Crystal record: TiFePb (Cmcm)

This crystal was derived from MnFeGe (P63/mmc) by replacing Mn by Ti, then replacing Ge by Pb.

Quantum ESPRESSO relaxed the cell in PBEsol, with GBRV 1.5 ultrasoft PBEsol pseudopotentials, cutoffs of 45 Ry for the orbitals and 360 Ry for the density, and Gaussian smearing of 0.1 eV. A copy was also relaxed with the machine-learned potential PET-OMat-S.

Computing times, on virtual CPUs of a shared Intel Xeon server
Method | k-points | One run
PBEsol (Quantum ESPRESSO) | 7×5×4 | 4.7 min on 16 CPUs
v2-sregTM (VASP) | 7×5×4 | not given
r2SCAN (VASP) | 7×5×4 | not given
PET-OMat-S | n/a | under 1 s on 1 CPU
PBEsol+DMFT (w2dynamics) | 8×8×6 | not given
One run is the wall time to compute the 12-atom cell from scratch, at fixed geometry with those k-points, plus any analysis of its bands, orbitals and charges, which differs between methods. DMFT's k-points and times are for primitive cells, which can have fewer atoms, and one run covers its bands and all the iterations of its loop.

A machine-learned potential finds that this structure, once disturbed, distorts and gains at least 39 meV per atom. The relaxed crystal lies within 0.1 Å of the higher symmetry P63/mmc. In a test of crystals so near a higher symmetry, about one in twenty had stopped over 1 meV per atom short of its minimum. The density of states is a broadened average over interpolated bands, and can be 20% or more from the value at the Fermi level itself. Bulk TiFePb was computed with one antiparallel order, which can lower its symmetry. At its relaxed geometry under PBEsol, the parallel order ends about 30 meV per magnetic atom higher, and no other order was tried.

The crystal is orthorhombic (Cmcm). Its 12-atom cell in extended XYZ format, in Å:
12
Lattice="-4.5018 0 0 0 0 -5.5072 0 -7.7768 0" pbc="T T T"
Ti 0 0 0
Ti 0 0 -2.754
Ti -2.251 -3.888 0
Ti -2.251 -3.888 -2.754
Fe 0 -5.197 -4.13
Fe -2.251 -6.468 -1.377
Fe -2.251 -1.309 -4.13
Fe 0 -2.58 -1.377
Pb 0 -5.177 -1.377
Pb -2.251 -6.488 -4.13
Pb -2.251 -1.289 -1.377
Pb 0 -2.6 -4.13

Formation energy (eV/atom): PBEsol gives 0.118, PET-OMat-S gives 0.177
Volume per atom (Å³): PBEsol gives 16.07, PET-OMat-S gives 17.36
Density of states within 0.4 eV of E_F (states/eV per atom): PBEsol gives 1.11

It has no band gap in PBEsol, and the states at the Fermi level are mainly Fe d and Ti d. The force field EAM disagrees on the volume per atom, giving 19.42 Å³. r2SCAN in the program VASP disagrees on the density of states within 0.4 eV of E_F, giving 0.83 states/eV per atom. Dynamical mean-field theory (PBEsol+DMFT in w2dynamics; U = 6.6 eV and J = 0.82 eV on Fe d; U = 3.7 eV and J = 0.57 eV on Ti d) describes the paramagnet at 600 K. Such results depend on U and J. The paramagnet is a Fermi liquid. It has a mass enhancement of 1.7 and unscreened d moments of up to 0.7 μB.

At 0 K, PET-OMat-S finds it unstable, with imaginary vibration at the zone centre (down to 54i cm⁻¹). In PBEsol it is unstable against its elements.